Relaxed structures: AgAcPH

Shear strain was applied to AgAcPH between [100] and [001]. The strain is the decrease of the right angle between them, in hundredths of a radian. Indices refer to the conventional cell of the ordered crystal (P4/nmm). Only the atoms relaxed in the strained cells.

AgAcPH (P4/nmm), relaxed in r2SCAN:
{"group": "P4/nmm", "origin": 2, "cell": {"a": 4.202, "c": 8.656}, "sites": [["Ac", "2c", 0.25, 0.25, 0.6753], ["Ag", "2a", 0.25, 0.75, 0], ["H", "2b", 0.25, 0.75, 0.5], ["P", "2c", 0.25, 0.25, 0.1974]]}

AgAcPH (P4/nmm), +1.2% shear strain between [100] and [001], relaxed in r2SCAN:
{"group": "P2_1/m", "cell": {"a": 4.202, "b": 4.202, "c": 8.656, "beta": 90.69}, "sites": [["Ac", "2e", 0.2504, 0.75, 0.6753], ["Ag", "2e", 0.2505, 0.25, 0], ["H", "2e", 0.251, 0.25, 0.5], ["P", "2e", 0.2498, 0.75, 0.1974]]}

AgAcPH (P4/nmm), +1.2% shear strain between [100] and [001], relaxed in PBEsol:
{"group": "P2_1/m", "cell": {"a": 4.185, "b": 4.185, "c": 8.272, "beta": 90.69}, "sites": [["Ac", "2e", 0.2501, 0.75, 0.6735], ["Ag", "2e", 0.2504, 0.25, 0], ["H", "2e", 0.252, 0.25, 0.5], ["P", "2e", 0.2502, 0.75, 0.199]]}

AgAcPH (P4/nmm), +2.4% shear strain between [100] and [001], relaxed in r2SCAN:
{"group": "P2_1/m", "cell": {"a": 4.202, "b": 4.202, "c": 8.657, "beta": 91.38}, "sites": [["Ac", "2e", 0.2509, 0.75, 0.6753], ["Ag", "2e", 0.251, 0.25, 0], ["H", "2e", 0.2521, 0.25, 0.5], ["P", "2e", 0.2496, 0.75, 0.1975]]}

AgAcPH (P4/nmm), +2.4% shear strain between [100] and [001], relaxed in PBEsol:
{"group": "P2_1/m", "cell": {"a": 4.185, "b": 4.185, "c": 8.273, "beta": 91.38}, "sites": [["Ac", "2e", 0.2502, 0.75, 0.6734], ["Ag", "2e", 0.2508, 0.25, 0], ["H", "2e", 0.2541, 0.25, 0.5], ["P", "2e", 0.2503, 0.75, 0.1991]]}

AgAcPH (P4/nmm), +3.6% shear strain between [100] and [001], relaxed in r2SCAN:
{"group": "P2_1/m", "cell": {"a": 4.202, "b": 4.202, "c": 8.658, "beta": 92.06}, "sites": [["Ac", "2e", 0.2514, 0.75, 0.6752], ["Ag", "2e", 0.2515, 0.25, 0], ["H", "2e", 0.2531, 0.25, 0.5001], ["P", "2e", 0.2494, 0.75, 0.1975]]}

AgAcPH (P4/nmm), +3.6% shear strain between [100] and [001], relaxed in PBEsol:
{"group": "P2_1/m", "cell": {"a": 4.186, "b": 4.185, "c": 8.273, "beta": 92.06}, "sites": [["Ac", "2e", 0.2503, 0.75, 0.6733], ["Ag", "2e", 0.2513, 0.25, 0], ["H", "2e", 0.2561, 0.25, 0.5], ["P", "2e", 0.2505, 0.75, 0.1992]]}
